Relaxed structures: PtCuAl2

Films of PtCuAl2 with (100) faces were cut to different thicknesses. Each has the bulk's composition, and bare surfaces. The in-plane lattice was held at the bulk's, and all atoms relaxed.

The (100) surface of PtCuAl2 (P21), 4.7 Å film, relaxed in PBEsol (GPAW):
8
Lattice="4.8771 0 0 0 4.8319 0 0 0 16.7567" pbc="T T F"
Al 0.51 2.954 6.909
Cu 4.343 0.484 7.081
Al 1.921 0.464 7.333
Pt 2.981 2.853 7.523
Pt 0.542 1.792 9.234
Al 4.359 4.181 9.424
Cu 1.904 4.161 9.675
Al 2.949 1.691 9.848

The (100) surface of PtCuAl2 (P21), 9.5 Å film, relaxed in PBEsol (GPAW):
16
Lattice="4.8771 0 0 0 4.8319 0 0 0 21.4843" pbc="T T F"
Al 0.504 3.2 6.558
Pt 2.949 3.42 6.822
Al 2.096 1.035 7.346
Cu 4.506 0.593 7.827
Al 3.975 2.997 8.949
Cu 1.498 3.968 8.954
Pt 0.783 1.533 10.129
Al 3.198 0.597 10.186
Al 0.759 3.955 11.298
Pt 3.222 3.019 11.356
Cu 3.937 0.584 12.53
Al 1.536 1.555 12.535
Cu 2.067 3.959 13.657
Al 4.534 3.517 14.138
Pt 0.511 1.132 14.662
Al 2.942 1.352 14.927

The (100) surface of PtCuAl2 (P21), 14.2 Å film, relaxed in PBEsol (GPAW):
24
Lattice="4.8771 0 0 0 4.8319 0 0 0 26.2119" pbc="T T F"
Al 0.565 3.192 6.453
Pt 3.008 3.372 6.757
Al 2.177 0.965 7.215
Cu 4.578 0.527 7.862
Al 4.046 2.939 8.873
Cu 1.565 3.901 8.917
Al 3.163 0.587 10.158
Pt 0.733 1.475 10.228
Pt 3.076 3.028 11.244
Al 0.655 3.908 11.206
Cu 4.066 0.563 12.616
Al 1.632 1.457 12.64
Al 4.071 3.001 13.572
Cu 1.628 3.896 13.595
Al 3.094 0.55 15.006
Pt 0.637 1.431 14.967
Pt 3.171 2.984 15.983
Al 0.725 3.872 16.053
Cu 4.004 0.558 17.295
Al 1.607 1.52 17.339
Cu 2.139 3.932 18.35
Al 4.615 3.494 18.997
Pt 0.569 1.087 19.455
Al 3.003 1.267 19.759
